Relaxed structures: InGa2AlSe4

In InGa2AlSe4, one Al atom in 6 (next to 1 In and 3 Se) was replaced by Zn, Hg or Pb. All runs used one cell of 48 atoms, in which the atoms and the lattice relaxed.

Zn substituting for Al (next to 1 In and 3 Se) in InGa2AlSe4 (P3m1), 1 in 6, spin-polarized, relaxed in r2SCAN+D3(BJ):
{"group": "P31m", "cell": {"a": 6.627, "c": 32.304}, "sites": [["Al", "2b", "1/3", "2/3", 0.2953], ["Al", "3c", 0, 0.3331, 0.4596], ["Ga", "3c", 0, 0.3333, 0.0402], ["Ga", "3c", 0, 0.3333, 0.9648], ["Ga", "3c", 0, 0.3333, 0.5365], ["Ga", "3c", 0, 0.6667, 0.7942], ["In", "1a", 0, 0, 0.2128], ["In", "2b", "1/3", "2/3", 0.2129], ["In", "3c", 0, 0.6667, 0.7134], ["Se", "1a", 0, 0, 0.4262], ["Se", "1a", 0, 0, 0.5716], ["Se", "2b", "1/3", "2/3", 0.4263], ["Se", "2b", "1/3", "2/3", 0.5716], ["Se", "3c", 0, 0.3333, 0.6711], ["Se", "3c", 0, 0.3333, 0.8291], ["Se", "3c", 0, 0.3339, 0.1699], ["Se", "3c", 0, 0.3374, 0.3261], ["Se", "3c", 0, 0.6666, 0.0745], ["Se", "3c", 0, 0.6666, 0.9301], ["Zn", "1a", 0, 0, 0.2934]]}

Zn substituting for Al (next to 1 In and 3 Se) in InGa2AlSe4 (P3m1), 1 in 6, spin-polarized, relaxed in rVV10:
{"group": "P31m", "cell": {"a": 6.774, "c": 32.274}, "sites": [["Al", "2b", "1/3", "2/3", 0.296], ["Al", "3c", 0, 0.333, 0.4596], ["Ga", "3c", 0, 0.3332, 0.0408], ["Ga", "3c", 0, 0.3333, 0.5376], ["Ga", "3c", 0, 0.3333, 0.9638], ["Ga", "3c", 0, 0.6667, 0.7945], ["In", "1a", 0, 0, 0.2123], ["In", "2b", "1/3", "2/3", 0.2123], ["In", "3c", 0, 0.6667, 0.7121], ["Se", "1a", 0, 0, 0.4257], ["Se", "1a", 0, 0, 0.5737], ["Se", "2b", "1/3", "2/3", 0.4259], ["Se", "2b", "1/3", "2/3", 0.5737], ["Se", "3c", 0, 0.3333, 0.669], ["Se", "3c", 0, 0.3333, 0.8304], ["Se", "3c", 0, 0.3341, 0.1684], ["Se", "3c", 0, 0.3393, 0.3274], ["Se", "3c", 0, 0.6665, 0.0761], ["Se", "3c", 0, 0.6667, 0.9281], ["Zn", "1a", 0, 0, 0.294]]}

Hg substituting for Al (next to 1 In and 3 Se) in InGa2AlSe4 (P3m1), 1 in 6, spin-polarized, relaxed in r2SCAN+D3(BJ):
{"group": "P31m", "cell": {"a": 6.646, "c": 32.361}, "sites": [["Al", "2b", "1/3", "2/3", 0.299], ["Al", "3c", 0, 0.3327, 0.4606], ["Ga", "3c", 0, 0.3332, 0.5375], ["Ga", "3c", 0, 0.3333, 0.0391], ["Ga", "3c", 0, 0.3334, 0.9638], ["Ga", "3c", 0, 0.6667, 0.7938], ["Hg", "1a", 0, 0, 0.2849], ["In", "1a", 0, 0, 0.2028], ["In", "2b", "1/3", "2/3", 0.2159], ["In", "3c", 0, 0.6667, 0.7132], ["Se", "1a", 0, 0, 0.4274], ["Se", "1a", 0, 0, 0.5724], ["Se", "2b", "1/3", "2/3", 0.4278], ["Se", "2b", "1/3", "2/3", 0.5723], ["Se", "3c", 0, 0.3333, 0.6711], ["Se", "3c", 0, 0.3333, 0.8286], ["Se", "3c", 0, 0.3479, 0.3297], ["Se", "3c", 0, 0.3505, 0.1694], ["Se", "3c", 0, 0.6667, 0.9293], ["Se", "3c", 0, 0.6668, 0.0732]]}

Hg substituting for Al (next to 1 In and 3 Se) in InGa2AlSe4 (P3m1), 1 in 6, spin-polarized, relaxed in rVV10:
{"group": "P31m", "cell": {"a": 6.795, "c": 32.334}, "sites": [["Al", "2b", "1/3", "2/3", 0.2997], ["Al", "3c", 0, 0.3323, 0.4607], ["Ga", "3c", 0, 0.3331, 0.5386], ["Ga", "3c", 0, 0.3332, 0.0396], ["Ga", "3c", 0, 0.3335, 0.9627], ["Ga", "3c", 0, "2/3", 0.7942], ["Hg", "1a", 0, 0, 0.2853], ["In", "1a", 0, 0, 0.2013], ["In", "2b", "1/3", "2/3", 0.2154], ["In", "3c", 0, 0.6667, 0.7119], ["Se", "1a", 0, 0, 0.4269], ["Se", "1a", 0, 0, 0.5745], ["Se", "2b", "1/3", "2/3", 0.4276], ["Se", "2b", "1/3", "2/3", 0.5744], ["Se", "3c", 0, 0.3333, 0.8299], ["Se", "3c", 0, 0.3333, 0.6692], ["Se", "3c", 0, 0.3508, 0.3309], ["Se", "3c", 0, 0.3513, 0.1677], ["Se", "3c", 0, 0.6668, 0.0747], ["Se", "3c", 0, 0.6668, 0.9273]]}

Pb substituting for Al (next to 1 In and 3 Se) in InGa2AlSe4 (P3m1), 1 in 6, spin-polarized, relaxed in r2SCAN+D3(BJ):
{"group": "P31m", "cell": {"a": 6.653, "c": 32.885}, "sites": [["Al", "2b", "1/3", "2/3", 0.2948], ["Al", "3c", 0, 0.3321, 0.4644], ["Ga", "3c", 0, 0.3322, 0.5399], ["Ga", "3c", 0, 0.3333, 0.0356], ["Ga", "3c", 0, 0.3335, 0.9616], ["Ga", "3c", 0, 0.6667, 0.7936], ["In", "1a", 0, 0, 0.2008], ["In", "2b", "1/3", "2/3", 0.2134], ["In", "3c", 0, 0.6667, 0.7142], ["Pb", "1a", 0, 0, 0.2933], ["Se", "1a", 0, 0, 0.4307], ["Se", "1a", 0, 0, 0.5745], ["Se", "2b", "1/3", "2/3", 0.4317], ["Se", "2b", "1/3", "2/3", 0.574], ["Se", "3c", 0, 0.3333, 0.8278], ["Se", "3c", 0, 0.3334, 0.6728], ["Se", "3c", 0, 0.3519, 0.1679], ["Se", "3c", 0, 0.3786, 0.3309], ["Se", "3c", 0, 0.6668, 0.9277], ["Se", "3c", 0, 0.6669, 0.0695]]}

Pb substituting for Al (next to 1 In and 3 Se) in InGa2AlSe4 (P3m1), 1 in 6, spin-polarized, relaxed in rVV10:
{"group": "P31m", "cell": {"a": 6.807, "c": 32.703}, "sites": [["Al", "2b", "1/3", "2/3", 0.295], ["Al", "3c", 0, 0.332, 0.4639], ["Ga", "3c", 0, 0.332, 0.5408], ["Ga", "3c", 0, 0.3332, 0.0369], ["Ga", "3c", 0, 0.3335, 0.961], ["Ga", "3c", 0, 0.6667, 0.7942], ["In", "1a", 0, 0, 0.2001], ["In", "2b", "1/3", "2/3", 0.2122], ["In", "3c", 0, 0.6667, 0.7128], ["Pb", "1a", 0, 0, 0.2949], ["Se", "1a", 0, 0, 0.4296], ["Se", "1a", 0, 0, 0.5765], ["Se", "2b", "1/3", "2/3", 0.4308], ["Se", "2b", "1/3", "2/3", 0.5759], ["Se", "3c", 0, 0.3333, 0.8294], ["Se", "3c", 0, 0.3334, 0.6706], ["Se", "3c", 0, 0.3511, 0.166], ["Se", "3c", 0, 0.3823, 0.3319], ["Se", "3c", 0, 0.6666, 0.0718], ["Se", "3c", 0, 0.6668, 0.9261]]}
